Relaxed structures: In3P2As

Films of In3P2As with (100) faces were cut to different thicknesses. Each has the bulk's composition, and bare surfaces. Indices refer to the conventional cell of the ordered crystal (I4/mmm). On the cubic axes of the simpler crystal in which P and As aren't told apart, (100) is of the type {110}. The in-plane lattice was held at the bulk's, and all atoms relaxed.

The (100) surface of In3P2As (I4/mmm), 3.9 Å film, relaxed in r2SCAN (VASP):
12
Lattice="3.9347 0 0 0 16.6822 0 0 0 14.9537" pbc="T T F"
As 1.967 8.341 6.162
P 1.967 2.748 6.449
P 1.967 13.934 6.449
In 1.967 5.521 6.923
In 1.967 11.161 6.923
In 1.967 0 7.062
In 0 8.341 7.891
In 0 2.82 8.031
In 0 13.862 8.031
P 0 5.593 8.505
P 0 11.089 8.505
As 0 0 8.792

The (100) surface of In3P2As (I4/mmm), 3.9 Å film, relaxed in PBEsol (GPAW):
12
Lattice="3.9024 0 0 0 16.5433 0 0 0 14.9537" pbc="T T F"
As 1.951 8.272 6.149
P 1.951 2.715 6.47
P 1.951 13.829 6.47
In 1.951 5.473 6.871
In 1.951 11.071 6.871
In 1.951 0 7.025
In 0 8.272 7.929
In 0 2.799 8.082
In 0 13.744 8.082
P 0 5.557 8.483
P 0 10.986 8.483
As 0 0 8.804

The (100) surface of In3P2As (I4/mmm), 5.9 Å film, relaxed in r2SCAN (VASP):
18
Lattice="3.9347 0 0 0 16.6822 0 0 0 16.9074" pbc="T T F"
As 1.967 8.341 6.417
In 1.967 0 6.557
P 1.967 2.803 6.584
In 1.967 5.487 6.634
In 1.967 11.196 6.634
P 1.967 13.879 6.584
As 0 0 8.454
In 0 2.821 8.454
P 0 5.631 8.454
In 0 8.341 8.454
P 0 11.051 8.454
In 0 13.861 8.454
P 1.967 2.803 10.323
In 1.967 5.487 10.273
In 1.967 11.196 10.273
P 1.967 13.879 10.323
In 1.967 0 10.35
As 1.967 8.341 10.49

The (100) surface of In3P2As (I4/mmm), 5.9 Å film, relaxed in PBEsol (GPAW):
18
Lattice="3.9024 0 0 0 16.5433 0 0 0 16.9074" pbc="T T F"
As 1.951 8.272 6.416
In 1.951 0 6.535
P 1.951 2.78 6.597
In 1.951 5.443 6.634
In 1.951 11.1 6.634
P 1.951 13.763 6.597
As 0 0 8.454
In 0 2.806 8.454
P 0 5.607 8.454
In 0 8.272 8.454
P 0 10.937 8.454
In 0 13.737 8.454
P 1.951 2.78 10.31
In 1.951 5.443 10.274
In 1.951 11.1 10.274
P 1.951 13.763 10.31
In 1.951 0 10.372
As 1.951 8.272 10.492

The (100) surface of In3P2As (I4/mmm), 7.8 Å film, relaxed in r2SCAN (VASP):
24
Lattice="3.9347 0 0 0 16.6822 0 0 0 18.8611" pbc="T T F"
As 1.967 8.341 6.261
P 1.967 2.725 6.487
P 1.967 13.957 6.487
In 1.967 0 6.687
In 1.967 5.488 6.712
In 1.967 11.195 6.712
In 0 8.341 8.145
In 0 2.808 8.208
In 0 13.874 8.208
P 0 5.524 8.42
P 0 11.158 8.42
As 0 0 8.584
As 1.967 8.341 10.277
P 1.967 2.817 10.441
P 1.967 13.865 10.441
In 1.967 0 10.716
In 1.967 5.533 10.653
In 1.967 11.149 10.653
In 0 2.854 12.149
In 0 13.829 12.149
In 0 8.341 12.174
P 0 5.616 12.374
P 0 11.066 12.374
As 0 0 12.601

The (100) surface of In3P2As (I4/mmm), 7.8 Å film, relaxed in PBEsol (GPAW):
24
Lattice="3.9024 0 0 0 16.5433 0 0 0 18.8611" pbc="T T F"
As 1.951 8.272 6.282
P 1.951 2.72 6.508
P 1.951 13.823 6.508
In 1.951 0 6.672
In 1.951 5.441 6.723
In 1.951 11.102 6.723
In 0 2.791 8.241
In 0 8.272 8.164
In 0 13.753 8.241
P 0 5.493 8.465
P 0 11.05 8.465
As 0 0 8.581
As 1.951 8.272 10.28
P 1.951 2.779 10.396
P 1.951 13.764 10.396
In 1.951 5.481 10.62
In 1.951 11.062 10.62
In 1.951 0 10.697
In 0 2.831 12.138
In 0 13.712 12.138
In 0 8.272 12.189
P 0 5.552 12.353
P 0 10.992 12.353
As 0 0 12.579
